Relaxed structures: AgIn6Bi

In AgIn6Bi, a fraction x of the Ag atoms was replaced by Cu. Every composition used one cell of 16 atoms with 2 of these sites, and the atoms and the lattice relaxed.

AgIn6Bi (P4/mmm), relaxed in r2SCAN (our DFT code):
{"group": "P4/mmm", "cell": {"a": 4.876, "c": 8.699}, "sites": [["Ag", "1a", 0, 0, 0], ["Bi", "1b", 0, 0, 0.5], ["In", "1c", 0.5, 0.5, 0], ["In", "1d", 0.5, 0.5, 0.5], ["In", "4i", 0, 0.5, 0.2301]]}

AgIn6Bi (P4/mmm), relaxed in PBEsol (our DFT code):
{"group": "P4/mmm", "cell": {"a": 4.829, "c": 8.565}, "sites": [["Ag", "1a", 0, 0, 0], ["Bi", "1b", 0, 0, 0.5], ["In", "1c", 0.5, 0.5, 0], ["In", "1d", 0.5, 0.5, 0.5], ["In", "4i", 0, 0.5, 0.23]]}

AgIn6Bi (P4/mmm), relaxed in GAM (VASP):
{"group": "P4/mmm", "cell": {"a": 4.983, "c": 8.767}, "sites": [["Ag", "1a", 0, 0, 0], ["Bi", "1b", 0, 0, 0.5], ["In", "1c", 0.5, 0.5, 0], ["In", "1d", 0.5, 0.5, 0.5], ["In", "4i", 0, 0.5, 0.2339]]}

AgIn6Bi (P4/mmm), relaxed in HSE06 (our DFT code):
{"group": "P4/mmm", "cell": {"a": 4.913, "c": 8.674}, "sites": [["Ag", "1a", 0, 0, 0], ["Bi", "1b", 0, 0, 0.5], ["In", "1c", 0.5, 0.5, 0], ["In", "1d", 0.5, 0.5, 0.5], ["In", "4i", 0, 0.5, 0.2323]]}

CuAgIn12Bi2 (I4/mmm), unstable to distortion according to a learned potential, relaxed in PBEsol (our DFT code):
{"group": "I4/mmm", "cell": {"a": 6.808, "c": 16.975}, "sites": [["Ag", "2b", 0, 0, 0.5], ["Bi", "4e", 0, 0, 0.2589], ["Cu", "2a", 0, 0, 0], ["In", "4c", 0, 0.5, 0], ["In", "4d", 0, 0.5, 0.25], ["In", "16m", 0.24, 0.24, 0.1133]]}

CuAgIn12Bi2 (I4/mmm), unstable to distortion according to a learned potential, relaxed in GAM (VASP):
{"group": "I4/mmm", "cell": {"a": 7.01, "c": 17.36}, "sites": [["Ag", "2b", 0, 0, 0.5], ["Bi", "4e", 0, 0, 0.2552], ["Cu", "2a", 0, 0, 0], ["In", "4c", 0, 0.5, 0], ["In", "4d", 0, 0.5, 0.25], ["In", "16m", 0.2427, 0.2427, 0.115]]}

CuAgIn12Bi2 (I4/mmm), unstable to distortion according to a learned potential, relaxed in HSE06 (our DFT code):
{"group": "I4/mmm", "cell": {"a": 6.918, "c": 17.227}, "sites": [["Ag", "2b", 0, 0, 0.5], ["Bi", "4e", 0, 0, 0.2595], ["Cu", "2a", 0, 0, 0], ["In", "4c", 0, 0.5, 0], ["In", "4d", 0, 0.5, 0.25], ["In", "16m", 0.2399, 0.2399, 0.1145]]}

CuIn6Bi (P4/mmm), relaxed in r2SCAN (our DFT code):
{"group": "P4/mmm", "cell": {"a": 4.808, "c": 8.638}, "sites": [["Bi", "1b", 0, 0, 0.5], ["Cu", "1a", 0, 0, 0], ["In", "1c", 0.5, 0.5, 0], ["In", "1d", 0.5, 0.5, 0.5], ["In", "4i", 0, 0.5, 0.2227]]}

CuIn6Bi (P4/mmm), relaxed in PBEsol (our DFT code):
{"group": "P4/mmm", "cell": {"a": 4.768, "c": 8.519}, "sites": [["Bi", "1b", 0, 0, 0.5], ["Cu", "1a", 0, 0, 0], ["In", "1c", 0.5, 0.5, 0], ["In", "1d", 0.5, 0.5, 0.5], ["In", "4i", 0, 0.5, 0.2233]]}

CuIn6Bi (P4/mmm), relaxed in GAM (VASP):
{"group": "P4/mmm", "cell": {"a": 4.898, "c": 8.706}, "sites": [["Bi", "1b", 0, 0, 0.5], ["Cu", "1a", 0, 0, 0], ["In", "1c", 0.5, 0.5, 0], ["In", "1d", 0.5, 0.5, 0.5], ["In", "4i", 0, 0.5, 0.2267]]}

CuIn6Bi (P4/mmm), relaxed in HSE06 (our DFT code):
{"group": "P4/mmm", "cell": {"a": 4.844, "c": 8.648}, "sites": [["Bi", "1b", 0, 0, 0.5], ["Cu", "1a", 0, 0, 0], ["In", "1c", 0.5, 0.5, 0], ["In", "1d", 0.5, 0.5, 0.5], ["In", "4i", 0, 0.5, 0.2256]]}
